Relaxed structures: CuBr

In CuBr, every Br atom was replaced by Cl or I. Each began in the structure of CuBr, and the atoms and the lattice relaxed within its symmetry.

CuBr (P63mc), relaxed in PBE (VASP):
{"group": "P6_3mc", "cell": {"a": 4.038, "c": 6.647}, "sites": [["Br", "2b", "1/3", "2/3", 0.3787], ["Cu", "2b", "1/3", "2/3", 0.0063]]}

CuBr (P63mc), relaxed in PBE+D3(BJ) (GPAW):
{"group": "P6_3mc", "cell": {"a": 3.971, "c": 6.579}, "sites": [["Br", "2b", "1/3", "2/3", 0.3775], ["Cu", "2b", "1/3", "2/3", 0.0075]]}

CuBr (P63mc), relaxed in r2SCAN+D3(BJ) (VASP):
{"group": "P6_3mc", "cell": {"a": 3.956, "c": 6.544}, "sites": [["Br", "2b", "1/3", "2/3", 0.3777], ["Cu", "2b", "1/3", "2/3", 0.0073]]}

CuCl (P63mc), relaxed in PBE (VASP):
{"group": "P6_3mc", "cell": {"a": 3.821, "c": 6.321}, "sites": [["Cl", "2b", "1/3", "2/3", 0.3771], ["Cu", "2b", "1/3", "2/3", 0.0079]]}

CuCl (P63mc), relaxed in PBE+D4 (CP2K):
{"group": "P6_3mc", "cell": {"a": 3.779, "c": 6.277}, "sites": [["Cl", "2b", "1/3", "2/3", 0.3771], ["Cu", "2b", "1/3", "2/3", 0.0079]]}

CuI (P63mc), relaxed in PBE (VASP):
{"group": "P6_3mc", "cell": {"a": 4.289, "c": 7.057}, "sites": [["Cu", "2b", "1/3", "2/3", 0.0061], ["I", "2b", "1/3", "2/3", 0.3789]]}

CuI (P63mc), relaxed in r2SCAN+D3(BJ) (VASP):
{"group": "P6_3mc", "cell": {"a": 4.21, "c": 6.95}, "sites": [["Cu", "2b", "1/3", "2/3", 0.0067], ["I", "2b", "1/3", "2/3", 0.3783]]}

CuI (P63mc), relaxed in PBE+D4 (CP2K):
{"group": "P6_3mc", "cell": {"a": 4.261, "c": 7.022}, "sites": [["Cu", "2b", "1/3", "2/3", 0.006], ["I", "2b", "1/3", "2/3", 0.379]]}

CuCl (P63mc), held on the lattice of CuBr, relaxed in PBE (VASP):
{"group": "P6_3mc", "cell": {"a": 4.038, "c": 6.647}, "sites": [["Cl", "2b", "1/3", "2/3", 0.3792], ["Cu", "2b", "1/3", "2/3", 0.0058]]}

CuCl (P63mc), held on the lattice of CuBr, relaxed in PBE+D4 (CP2K):
{"group": "P6_3mc", "cell": {"a": 3.997, "c": 6.608}, "sites": [["Cl", "2b", "1/3", "2/3", 0.3798], ["Cu", "2b", "1/3", "2/3", 0.0052]]}
